Relaxed structures: HfTi3Si4

In HfTi3Si4, every Hf atom was replaced by Zr, Nb or Ta. Each began in the structure of HfTi3Si4, and the atoms and the lattice relaxed within its symmetry.

HfTi3Si4 (Pmmm), unstable to distortion according to a learned potential, relaxed in LDA (GPAW):
{"group": "Pmmm", "cell": {"a": 3.631, "b": 4.234, "c": 7.567}, "sites": [["Hf", "1g", 0, 0.5, 0.5], ["Si", "2q", 0, 0, 0.2447], ["Si", "2t", 0.5, 0.5, 0.2409], ["Ti", "1b", 0.5, 0, 0], ["Ti", "1d", 0.5, 0, 0.5], ["Ti", "1e", 0, 0.5, 0]]}

NbTi3Si4 (Pmmm), relaxed in LDA (GPAW):
{"group": "Pmmm", "cell": {"a": 3.524, "b": 4.262, "c": 7.54}, "sites": [["Nb", "1g", 0, 0.5, 0.5], ["Si", "2q", 0, 0, 0.2482], ["Si", "2t", 0.5, 0.5, 0.2447], ["Ti", "1b", 0.5, 0, 0], ["Ti", "1d", 0.5, 0, 0.5], ["Ti", "1e", 0, 0.5, 0]]}

TaTi3Si4 (Pmmm), relaxed in LDA (GPAW):
{"group": "Pmmm", "cell": {"a": 3.526, "b": 4.273, "c": 7.521}, "sites": [["Si", "2q", 0, 0, 0.249], ["Si", "2t", 0.5, 0.5, 0.245], ["Ta", "1g", 0, 0.5, 0.5], ["Ti", "1b", 0.5, 0, 0], ["Ti", "1d", 0.5, 0, 0.5], ["Ti", "1e", 0, 0.5, 0]]}
